Relaxed structures: Y4C5

In Y4C5, one C atom in 20 (site 1 of 3) was replaced by B or P. All runs used one cell of 36 atoms, in which the atoms and the lattice relaxed.

Y4C5 (Pbam), relaxed in r2SCAN+rVV10:
{"group": "Pbam", "cell": {"a": 6.571, "b": 11.945, "c": 3.658}, "sites": [["C", "2a", 0, 0, 0], ["C", "4h", 0.0985, 0.6561, 0.5], ["C", "4h", 0.1392, 0.7647, 0.5], ["Y", "4g", 0.1069, 0.1959, 0], ["Y", "4h", 0.2444, 0.9576, 0.5]]}

B substituting for C (site 1 of 3) in Y4C5 (Pbam), 1 in 20, relaxed in r2SCAN:
{"group": "C2/m", "cell": {"a": 13.237, "b": 7.413, "c": 11.918, "beta": 91.82}, "sites": [["B", "2a", 0, 0, 0], ["C", "2b", 0, 0.5, 0], ["C", "4i", 0.2499, 0, 0.4995], ["C", "8j", 0.0349, 0.2509, 0.3439], ["C", "8j", 0.0727, 0.2523, 0.2431], ["C", "8j", 0.1834, 0.2513, 0.7373], ["C", "8j", 0.1934, 0.2525, 0.8485], ["Y", "4i", 0.0558, 0.5, 0.8044], ["Y", "4i", 0.0574, 0, 0.799], ["Y", "4i", 0.1979, 0, 0.302], ["Y", "4i", 0.1988, 0.5, 0.3044], ["Y", "8j", 0.1243, 0.2569, 0.0456], ["Y", "8j", 0.1283, 0.2504, 0.5428]]}

B substituting for C (site 1 of 3) in Y4C5 (Pbam), 1 in 20, relaxed in PBEsol:
{"group": "C2/m", "cell": {"a": 13.082, "b": 7.316, "c": 11.825, "beta": 91.93}, "sites": [["B", "2a", 0, 0, 0], ["C", "2b", 0, 0.5, 0], ["C", "4i", 0.2499, 0, 0.4996], ["C", "8j", 0.0342, 0.2506, 0.3435], ["C", "8j", 0.073, 0.2519, 0.2414], ["C", "8j", 0.1825, 0.2511, 0.7361], ["C", "8j", 0.194, 0.2521, 0.8486], ["Y", "4i", 0.056, 0.5, 0.8038], ["Y", "4i", 0.0577, 0, 0.798], ["Y", "4i", 0.1975, 0, 0.3012], ["Y", "4i", 0.198, 0.5, 0.3038], ["Y", "8j", 0.1252, 0.2572, 0.0455], ["Y", "8j", 0.1279, 0.2502, 0.5417]]}

B substituting for C (site 1 of 3) in Y4C5 (Pbam), 1 in 20, relaxed in r2SCAN+rVV10:
{"group": "C2/m", "cell": {"a": 13.199, "b": 7.387, "c": 11.894, "beta": 91.89}, "sites": [["B", "2a", 0, 0, 0], ["C", "2b", 0, 0.5, 0], ["C", "4i", 0.2499, 0, 0.4995], ["C", "8j", 0.0346, 0.2509, 0.3438], ["C", "8j", 0.0728, 0.2522, 0.243], ["C", "8j", 0.1833, 0.2513, 0.737], ["C", "8j", 0.1935, 0.2524, 0.8486], ["Y", "4i", 0.0559, 0.5, 0.8043], ["Y", "4i", 0.0575, 0, 0.7988], ["Y", "4i", 0.1978, 0, 0.3017], ["Y", "4i", 0.1986, 0.5, 0.3043], ["Y", "8j", 0.1247, 0.2569, 0.0457], ["Y", "8j", 0.128, 0.2504, 0.5424]]}

P substituting for C (site 1 of 3) in Y4C5 (Pbam), 1 in 20, relaxed in r2SCAN:
{"group": "C2/m", "cell": {"a": 13.28, "b": 7.441, "c": 11.939, "beta": 91.72}, "sites": [["C", "2b", 0, 0.5, 0], ["C", "4i", 0.25, 0, 0.4987], ["C", "8j", 0.0355, 0.2518, 0.3441], ["C", "8j", 0.0733, 0.2524, 0.243], ["C", "8j", 0.1825, 0.25, 0.7362], ["C", "8j", 0.1923, 0.2504, 0.8478], ["P", "2a", 0, 0, 0], ["Y", "4i", 0.0547, 0.5, 0.8041], ["Y", "4i", 0.0566, 0, 0.7893], ["Y", "4i", 0.1984, 0.5, 0.3058], ["Y", "4i", 0.2, 0, 0.3014], ["Y", "8j", 0.1284, 0.2502, 0.5422], ["Y", "8j", 0.1289, 0.2664, 0.0469]]}

P substituting for C (site 1 of 3) in Y4C5 (Pbam), 1 in 20, relaxed in PBEsol:
{"group": "C2/m", "cell": {"a": 13.129, "b": 7.339, "c": 11.857, "beta": 91.62}, "sites": [["C", "2b", 0, 0.5, 0], ["C", "4i", 0.2498, 0, 0.4988], ["C", "8j", 0.0362, 0.2517, 0.3439], ["C", "8j", 0.0733, 0.2525, 0.2408], ["C", "8j", 0.1817, 0.2502, 0.735], ["C", "8j", 0.1935, 0.2501, 0.8475], ["P", "2a", 0, 0, 0], ["Y", "4i", 0.0548, 0.5, 0.8038], ["Y", "4i", 0.0564, 0, 0.7891], ["Y", "4i", 0.1976, 0.5, 0.3054], ["Y", "4i", 0.199, 0, 0.3011], ["Y", "8j", 0.128, 0.2504, 0.5414], ["Y", "8j", 0.1295, 0.2664, 0.0467]]}

P substituting for C (site 1 of 3) in Y4C5 (Pbam), 1 in 20, relaxed in r2SCAN+rVV10:
{"group": "C2/m", "cell": {"a": 13.238, "b": 7.415, "c": 11.917, "beta": 91.71}, "sites": [["C", "2b", 0, 0.5, 0], ["C", "4i", 0.2499, 0, 0.4987], ["C", "8j", 0.0358, 0.2519, 0.344], ["C", "8j", 0.0733, 0.2524, 0.2425], ["C", "8j", 0.1824, 0.25, 0.7358], ["C", "8j", 0.1927, 0.2503, 0.8476], ["P", "2a", 0, 0, 0], ["Y", "4i", 0.0548, 0.5, 0.8039], ["Y", "4i", 0.0566, 0, 0.7893], ["Y", "4i", 0.1982, 0.5, 0.3056], ["Y", "4i", 0.1997, 0, 0.3012], ["Y", "8j", 0.1281, 0.2503, 0.5418], ["Y", "8j", 0.1292, 0.2665, 0.0468]]}
